Crystal record: In2Sb2TeSe5 (Cm)

In2Sb2TeSe5 was modelled from Bi2Te3 (R-3m) by replacing 83.3% of the Te by Se in an ordered pattern, then replacing Bi by In, then replacing 50% of the In by Sb in an ordered pattern.

We optimised the atoms and lattice with plane-wave r2SCAN+D3(BJ) in our DFT code, keeping the symmetry. For comparison we relaxed it with the hybrid HSE06+D3(BJ) (our DFT code), rVV10 (our DFT code) and r2SCAN+rVV10 (our DFT code).

Computing times, on virtual CPUs of a shared AMD EPYC server
Method | k-points | One run
r2SCAN+D3(BJ) (our DFT code) | 8×5×8 | 3.1 min on 2 CPUs
r2SCAN+D3(BJ) (VASP) | 8×5×8 | not given
rVV10 (our DFT code) | 8×5×8 | 2.4 min on 2 CPUs
r2SCAN+rVV10 (our DFT code) | 8×5×8 | 92 s on 2 CPUs
HSE06+D3(BJ) (our DFT code) | 8×5×8 | 1.8 min on 16 CPUs
One run is the wall time to compute the 10-atom cell from scratch, at fixed geometry with those k-points, plus any analysis of its bands, orbitals and charges, which differs between methods.

HSE06+D3(BJ) (our DFT code): In tests on layered crystals, this functional made a layer's own lattice about 1% too small, and put the layers about 3% too close. HSE06+D3(BJ) tends to make a metal's bands too wide and its moments too large, so a GGA is often nearer to measurement. The density of states is a broadened average over interpolated bands, and can be 20% or more from the value at the Fermi level itself.

Method | Formation energy (eV/atom) | Volume per atom (Å³) | Density of states within 0.4 eV of E_F (states/eV per atom)
r2SCAN+D3(BJ) | n/a | 27.35 | 0.24
HSE06+D3(BJ) | n/a | 25.64 | 0.19
rVV10 | n/a | 28.53 | 0.30
r2SCAN+rVV10 | −0.413 | 27.22 | 0.27

It has no band gap in r2SCAN+D3(BJ). It has none in HSE06+D3(BJ) either. BEEF-vdW typically makes a semiconductor's gap 0.9 eV too narrow. BEEF-vdW in the program VASP disagrees on the band gap, giving 0.47 eV.

The crystal is monoclinic (Cm). Its primitive cell in extended XYZ format, in Å:
10
Lattice="-4.0432 0 0 0 -7.0046 0.0137 2.0216 1.1499 9.6558" pbc="T T T"
Se 0 -6.86 0.089
Se 0 -2.242 9.645
Se -2.022 -3.538 6.317
Se -2.022 -5.791 3.341
Se 0 -2.404 3.268
Te 0 -0.071 6.248
In 0 -4.754 1.929
In -2.022 -1.321 7.865
Sb -2.022 -1.131 1.841
Sb 0 -4.664 7.811